Computed properties of Nb2VRe (P2/m)

The starting structure is that of NbW (Cmmm), with W replaced by equal parts of V and Re in one ordered arrangement.

Our DFT code relaxed the cell in PBEsol, with our DFT code's soft PAW datasets, plane waves to 420 eV, Gaussian smearing of 0.1 eV. A copy was also relaxed with the machine-learned potential PET-OMat-S.

Computing times, on virtual CPUs of a shared Intel Xeon (Granite Rapids) server
Method | k-points | One run
PBEsol (our DFT code) | 15×9×8 | 99 s on 1 CPU
r2SCAN+rVV10 (VASP) | 15×9×8 | not given
PET-OMat-S | n/a | under 1 s on 1 CPU
One run is the wall time to compute the 4-atom cell from scratch, at fixed geometry with those k-points, plus any analysis of its bands, orbitals and charges, which differs between methods.

The density of states is a broadened average over interpolated bands, and can be 20% or more from the value at the Fermi level itself. The Fermi velocity is from interpolated bands, which at times puts it 10 to 20% too low. The k-mesh alone can make changes of about 3% in the density of states, so its trend here is hardly resolved.

Property | PBEsol | PET-OMat-S
Formation energy (eV/atom) | −0.136 | −0.121
Volume per atom (Å³) | 15.50 | 16.16
Bulk modulus (GPa) | 235 | 219
Density of states at E_F (states/eV per atom) | 0.75 | n/a
Shear modulus (GPa) | 85 | 65
Debye temperature from elasticity (K) | 366 | 324
Highest phonon at Γ (cm⁻¹) | 284 | 280
Mean Fermi velocity (10⁵ m/s) | 5.1 | n/a

It has no band gap in PBEsol, and the states at the Fermi level are mainly V d and Nb d.

At 0 K, PBEsol finds no imaginary vibration at the zone centre.

The crystal is monoclinic (P2/m). Its primitive cell in fractional coordinates:
a, b, c = 2.755, 4.424, 5.178 Å; α, β, γ = 90°, 100.63°, 90°
V 0.5 0.5 0
Nb 0.751 0 0.7507
Nb 0.249 0 0.2493
Re 0 0.5 0.5